Relaxed structures: Ta2NbSi

Biaxial strain was applied to Ta2NbSi in the (010) plane. Positive strain is tensile. Indices refer to the conventional cell of the ordered crystal (Ama2). On the cubic axes of the simpler crystal in which Ta and Nb aren't told apart, (010) is of the type {110}. The atoms and the rest of the lattice relaxed, so that the only stress is the imposed one.

Ta2NbSi (Ama2), relaxed in WC (GPAW):
{"group": "Ama2", "cell": {"a": 5.109, "b": 7.159, "c": 7.16}, "sites": [["Nb", "4b", 0.25, 0.3741, 0.3746], ["Si", "4b", 0.25, 0.2495, 0.7499], ["Ta", "4a", 0, 0, 0.4995], ["Ta", "4b", 0.25, 0.1255, 0.126]]}

Ta2NbSi (Ama2), relaxed in OFR2 (VASP):
{"group": "Ama2", "cell": {"a": 5.114, "b": 7.154, "c": 7.156}, "sites": [["Nb", "4b", 0.25, 0.3737, 0.3742], ["Si", "4b", 0.25, 0.2496, 0.7499], ["Ta", "4a", 0, 0, 0.4994], ["Ta", "4b", 0.25, 0.126, 0.1266]]}

Ta2NbSi (Ama2), relaxed in r2SCAN+rVV10 (our DFT code):
{"group": "Ama2", "cell": {"a": 5.123, "b": 7.165, "c": 7.166}, "sites": [["Nb", "4b", 0.25, 0.3736, 0.374], ["Si", "4b", 0.25, 0.25, 0.7499], ["Ta", "4a", 0, 0, 0.4994], ["Ta", "4b", 0.25, 0.1261, 0.1267]]}

Ta2NbSi (Ama2), relaxed in HSE03+SOC (our DFT code):
{"group": "Ama2", "cell": {"a": 5.165, "b": 7.165, "c": 7.162}, "sites": [["Nb", "4b", 0.25, 0.373, 0.3725], ["Si", "4b", 0.25, 0.2502, 0.75], ["Ta", "4a", 0, 0, 0.4999], ["Ta", "4b", 0.25, 0.1269, 0.1276]]}

Ta2NbSi (Ama2), -1% biaxial strain in the (010) plane, relaxed in r2SCAN (our DFT code):
{"group": "Ama2", "cell": {"a": 5.092, "b": 7.25, "c": 7.108}, "sites": [["Nb", "4b", 0.25, 0.3747, 0.3734], ["Si", "4b", 0.25, 0.2501, 0.7501], ["Ta", "4a", 0, 0, 0.4994], ["Ta", "4b", 0.25, 0.1248, 0.1271]]}

Ta2NbSi (Ama2), -1% biaxial strain in the (010) plane, relaxed in PBEsol (our DFT code):
{"group": "Ama2", "cell": {"a": 5.049, "b": 7.213, "c": 7.075}, "sites": [["Nb", "4b", 0.25, 0.3749, 0.374], ["Si", "4b", 0.25, 0.2495, 0.7501], ["Ta", "4a", 0, 0, 0.4994], ["Ta", "4b", 0.25, 0.1244, 0.1266]]}

Ta2NbSi (Ama2), -1% biaxial strain in the (010) plane, relaxed in r2SCAN+rVV10 (our DFT code):
{"group": "Ama2", "cell": {"a": 5.072, "b": 7.233, "c": 7.094}, "sites": [["Nb", "4b", 0.25, 0.3748, 0.3736], ["Si", "4b", 0.25, 0.25, 0.7501], ["Ta", "4a", 0, 0, 0.4994], ["Ta", "4b", 0.25, 0.1245, 0.1269]]}

Ta2NbSi (Ama2), -1% biaxial strain in the (010) plane, relaxed in HSE06 (our DFT code):
{"group": "Ama2", "cell": {"a": 5.112, "b": 7.239, "c": 7.091}, "sites": [["Nb", "4b", 0.25, 0.3755, 0.3699], ["Si", "4b", 0.25, 0.2502, 0.7504], ["Ta", "4a", 0, 0, 0.4999], ["Ta", "4b", 0.25, 0.1243, 0.1298]]}

Ta2NbSi (Ama2), -1% biaxial strain in the (010) plane, relaxed in HSE03+SOC (our DFT code):
{"group": "Ama2", "cell": {"a": 5.113, "b": 7.24, "c": 7.091}, "sites": [["Nb", "4b", 0.25, 0.3752, 0.3707], ["Si", "4b", 0.25, 0.2501, 0.7504], ["Ta", "4a", 0, 0, 0.4998], ["Ta", "4b", 0.25, 0.1245, 0.1291]]}

Ta2NbSi (Ama2), -0.5% biaxial strain in the (010) plane, relaxed in r2SCAN (our DFT code):
{"group": "Ama2", "cell": {"a": 5.118, "b": 7.215, "c": 7.144}, "sites": [["Nb", "4b", 0.25, 0.3739, 0.3735], ["Si", "4b", 0.25, 0.2501, 0.75], ["Ta", "4a", 0, 0, 0.4994], ["Ta", "4b", 0.25, 0.1257, 0.1271]]}

Ta2NbSi (Ama2), -0.5% biaxial strain in the (010) plane, relaxed in PBEsol (our DFT code):
{"group": "Ama2", "cell": {"a": 5.074, "b": 7.18, "c": 7.111}, "sites": [["Nb", "4b", 0.25, 0.3745, 0.3742], ["Si", "4b", 0.25, 0.2495, 0.75], ["Ta", "4a", 0, 0, 0.4993], ["Ta", "4b", 0.25, 0.125, 0.1265]]}

Ta2NbSi (Ama2), -0.5% biaxial strain in the (010) plane, relaxed in r2SCAN+rVV10 (our DFT code):
{"group": "Ama2", "cell": {"a": 5.098, "b": 7.199, "c": 7.13}, "sites": [["Nb", "4b", 0.25, 0.3742, 0.3739], ["Si", "4b", 0.25, 0.25, 0.75], ["Ta", "4a", 0, 0, 0.4994], ["Ta", "4b", 0.25, 0.1253, 0.1267]]}

Ta2NbSi (Ama2), -0.5% biaxial strain in the (010) plane, relaxed in HSE06 (our DFT code):
{"group": "Ama2", "cell": {"a": 5.138, "b": 7.199, "c": 7.127}, "sites": [["Nb", "4b", 0.25, 0.3738, 0.3713], ["Si", "4b", 0.25, 0.2503, 0.7502], ["Ta", "4a", 0, 0, 0.4999], ["Ta", "4b", 0.25, 0.1261, 0.1286]]}

Ta2NbSi (Ama2), -0.5% biaxial strain in the (010) plane, relaxed in HSE03+SOC (our DFT code):
{"group": "Ama2", "cell": {"a": 5.139, "b": 7.202, "c": 7.127}, "sites": [["Nb", "4b", 0.25, 0.3741, 0.3715], ["Si", "4b", 0.25, 0.2501, 0.7502], ["Ta", "4a", 0, 0, 0.4999], ["Ta", "4b", 0.25, 0.1256, 0.1284]]}

Ta2NbSi (Ama2), +0.5% biaxial strain in the (010) plane, relaxed in r2SCAN (our DFT code):
{"group": "Ama2", "cell": {"a": 5.169, "b": 7.145, "c": 7.216}, "sites": [["Nb", "4b", 0.25, 0.3727, 0.3738], ["Si", "4b", 0.25, 0.2501, 0.7498], ["Ta", "4a", 0, 0, 0.4994], ["Ta", "4b", 0.25, 0.1272, 0.127]]}

Ta2NbSi (Ama2), +0.5% biaxial strain in the (010) plane, relaxed in PBEsol (our DFT code):
{"group": "Ama2", "cell": {"a": 5.125, "b": 7.112, "c": 7.182}, "sites": [["Nb", "4b", 0.25, 0.3733, 0.3746], ["Si", "4b", 0.25, 0.2495, 0.7498], ["Ta", "4a", 0, 0, 0.4993], ["Ta", "4b", 0.25, 0.1265, 0.1263]]}

Ta2NbSi (Ama2), +0.5% biaxial strain in the (010) plane, relaxed in r2SCAN+rVV10 (our DFT code):
{"group": "Ama2", "cell": {"a": 5.149, "b": 7.131, "c": 7.202}, "sites": [["Nb", "4b", 0.25, 0.373, 0.3742], ["Si", "4b", 0.25, 0.2501, 0.7498], ["Ta", "4a", 0, 0, 0.4994], ["Ta", "4b", 0.25, 0.1268, 0.1266]]}

Ta2NbSi (Ama2), +0.5% biaxial strain in the (010) plane, relaxed in HSE06 (our DFT code):
{"group": "Ama2", "cell": {"a": 5.189, "b": 7.123, "c": 7.198}, "sites": [["Nb", "4b", 0.25, 0.3712, 0.3738], ["Si", "4b", 0.25, 0.2503, 0.7498], ["Ta", "4a", 0, 0, 0.5], ["Ta", "4b", 0.25, 0.1289, 0.1265]]}

Ta2NbSi (Ama2), +0.5% biaxial strain in the (010) plane, relaxed in HSE03+SOC (our DFT code):
{"group": "Ama2", "cell": {"a": 5.19, "b": 7.129, "c": 7.198}, "sites": [["Nb", "4b", 0.25, 0.372, 0.3733], ["Si", "4b", 0.25, 0.2502, 0.7499], ["Ta", "4a", 0, 0, 0.4999], ["Ta", "4b", 0.25, 0.128, 0.1269]]}

Ta2NbSi (Ama2), +1% biaxial strain in the (010) plane, relaxed in r2SCAN (our DFT code):
{"group": "Ama2", "cell": {"a": 5.195, "b": 7.112, "c": 7.252}, "sites": [["Nb", "4b", 0.25, 0.3723, 0.3739], ["Si", "4b", 0.25, 0.2502, 0.7497], ["Ta", "4a", 0, 0, 0.4994], ["Ta", "4b", 0.25, 0.1278, 0.1271]]}

Ta2NbSi (Ama2), +1% biaxial strain in the (010) plane, relaxed in PBEsol (our DFT code):
{"group": "Ama2", "cell": {"a": 5.151, "b": 7.078, "c": 7.218}, "sites": [["Nb", "4b", 0.25, 0.3725, 0.3748], ["Si", "4b", 0.25, 0.2496, 0.7497], ["Ta", "4a", 0, 0, 0.4993], ["Ta", "4b", 0.25, 0.1274, 0.1262]]}

Ta2NbSi (Ama2), +1% biaxial strain in the (010) plane, relaxed in WC (GPAW):
{"group": "Ama2", "cell": {"a": 5.159, "b": 7.093, "c": 7.232}, "sites": [["Nb", "4b", 0.25, 0.3731, 0.3751], ["Si", "4b", 0.25, 0.2496, 0.7497], ["Ta", "4a", 0, 0, 0.4994], ["Ta", "4b", 0.25, 0.1269, 0.1257]]}

Ta2NbSi (Ama2), +1% biaxial strain in the (010) plane, relaxed in OFR2 (VASP):
{"group": "Ama2", "cell": {"a": 5.166, "b": 7.086, "c": 7.227}, "sites": [["Nb", "4b", 0.25, 0.3725, 0.3745], ["Si", "4b", 0.25, 0.2497, 0.7497], ["Ta", "4a", 0, 0, 0.4994], ["Ta", "4b", 0.25, 0.1276, 0.1264]]}

Ta2NbSi (Ama2), +1% biaxial strain in the (010) plane, relaxed in r2SCAN+rVV10 (our DFT code):
{"group": "Ama2", "cell": {"a": 5.174, "b": 7.098, "c": 7.238}, "sites": [["Nb", "4b", 0.25, 0.3725, 0.3743], ["Si", "4b", 0.25, 0.2502, 0.7497], ["Ta", "4a", 0, 0, 0.4994], ["Ta", "4b", 0.25, 0.1274, 0.1267]]}

Ta2NbSi (Ama2), +1% biaxial strain in the (010) plane, relaxed in HSE06 (our DFT code):
{"group": "Ama2", "cell": {"a": 5.215, "b": 7.09, "c": 7.234}, "sites": [["Nb", "4b", 0.25, 0.3706, 0.3743], ["Si", "4b", 0.25, 0.2503, 0.7496], ["Ta", "4a", 0, 0, 0.5], ["Ta", "4b", 0.25, 0.1295, 0.1261]]}

Ta2NbSi (Ama2), +1% biaxial strain in the (010) plane, relaxed in HSE03+SOC (our DFT code):
{"group": "Ama2", "cell": {"a": 5.216, "b": 7.095, "c": 7.234}, "sites": [["Nb", "4b", 0.25, 0.3712, 0.3741], ["Si", "4b", 0.25, 0.2502, 0.7497], ["Ta", "4a", 0, 0, 0.4999], ["Ta", "4b", 0.25, 0.1289, 0.1262]]}

Ta2NbSi (Ama2), +1% biaxial strain in the (010) plane, other dimensions held, relaxed in r2SCAN (our DFT code):
{"group": "Ama2", "cell": {"a": 5.195, "b": 7.179, "c": 7.252}, "sites": [["Nb", "4b", 0.25, 0.3727, 0.3737], ["Si", "4b", 0.25, 0.2502, 0.7498], ["Ta", "4a", 0, 0, 0.4994], ["Ta", "4b", 0.25, 0.1272, 0.1272]]}

Ta2NbSi (Ama2), +1% biaxial strain in the (010) plane, other dimensions held, relaxed in PBEsol (our DFT code):
{"group": "Ama2", "cell": {"a": 5.151, "b": 7.146, "c": 7.218}, "sites": [["Nb", "4b", 0.25, 0.373, 0.3746], ["Si", "4b", 0.25, 0.2496, 0.7497], ["Ta", "4a", 0, 0, 0.4993], ["Ta", "4b", 0.25, 0.1268, 0.1264]]}

Ta2NbSi (Ama2), +1% biaxial strain in the (010) plane, other dimensions held, relaxed in r2SCAN+rVV10 (our DFT code):
{"group": "Ama2", "cell": {"a": 5.174, "b": 7.165, "c": 7.238}, "sites": [["Nb", "4b", 0.25, 0.3729, 0.3742], ["Si", "4b", 0.25, 0.2501, 0.7498], ["Ta", "4a", 0, 0, 0.4993], ["Ta", "4b", 0.25, 0.1269, 0.1267]]}

Ta2NbSi (Ama2), +1% biaxial strain in the (010) plane, other dimensions held, relaxed in HSE06 (our DFT code):
{"group": "Ama2", "cell": {"a": 5.215, "b": 7.161, "c": 7.234}, "sites": [["Nb", "4b", 0.25, 0.3714, 0.3738], ["Si", "4b", 0.25, 0.2504, 0.7497], ["Ta", "4a", 0, 0, 0.5], ["Ta", "4b", 0.25, 0.1287, 0.1265]]}

Ta2NbSi (Ama2), +1% biaxial strain in the (010) plane, other dimensions held, relaxed in HSE03+SOC (our DFT code):
{"group": "Ama2", "cell": {"a": 5.216, "b": 7.165, "c": 7.234}, "sites": [["Nb", "4b", 0.25, 0.3721, 0.3734], ["Si", "4b", 0.25, 0.2503, 0.7498], ["Ta", "4a", 0, 0, 0.4999], ["Ta", "4b", 0.25, 0.1279, 0.1268]]}
